Computed properties of La4YAl3O12 (P-1)

La4YAl3O12 was modelled from LaYO3 (Pnma) by replacing 75% of the Y by Al in an ordered pattern.

VASP relaxed the cell in r2SCAN, with PBE PAW potentials (O, Al, Y_sv, La), a 520 eV cutoff, Gaussian smearing of 0.02 eV. That geometry also served for the hybrid HSE06 (VASP). A copy was also relaxed with PBEsol (VASP).

Computing times, on virtual CPUs of a shared AMD EPYC server
Method | k-points | One run
r2SCAN (VASP) | 4×3×4 | 2.6 min on 16 CPUs
PBEsol (VASP) | 4×3×4 | 3 min on 6 CPUs
HSE06 (VASP) | 2×2×2 | 6.3 min on 16 CPUs
One run is the wall time to compute the 20-atom cell from scratch, at fixed geometry with those k-points, plus any analysis of its bands, orbitals and charges, which differs between methods.

Triclinic, P-1 (No. 2), with a = 5.505 Å, b = 5.539 Å, c = 7.873 Å, α = 89.9°, β = 89.5°, γ = 89.9°
O 2i (0.497, 0.560, 0.228), 2i (0.012, 0.936, 0.242), 2i (0.173, 0.285, 0.466), 2i (0.711, 0.170, 0.469), 2i (0.754, 0.252, 0.033), 2i (0.250, 0.246, 0.028)
Al 1a (0, 0, 0), 1e (1/2, 1/2, 0), 1b (0, 0, 1/2)
Y 1h (1/2, 1/2, 1/2)
La 2i (0.008, 0.500, 0.763), 2i (0.484, 0.001, 0.239)

Property | r2SCAN | HSE06 | PBEsol
Band gap (eV) | 4.78 | 5.91 | 4.30
Formation energy (eV/atom) | −3.653 | n/a | −3.422
Volume per atom (Å³) | 12.00 | n/a | 11.87
Harmonic-mean electron mass (m_e) | n/a | n/a | 1.890

In r2SCAN the valence edge is mainly O p; the conduction edge is mainly La d and La f.

At 0 K, the machine-learned potential MACE-MPA-0 finds no imaginary vibration in a supercell of 80 atoms. Its r2SCAN energy of mixing from LaYO3 and LaAlO3 in the Pnma structure is +72 meV/atom.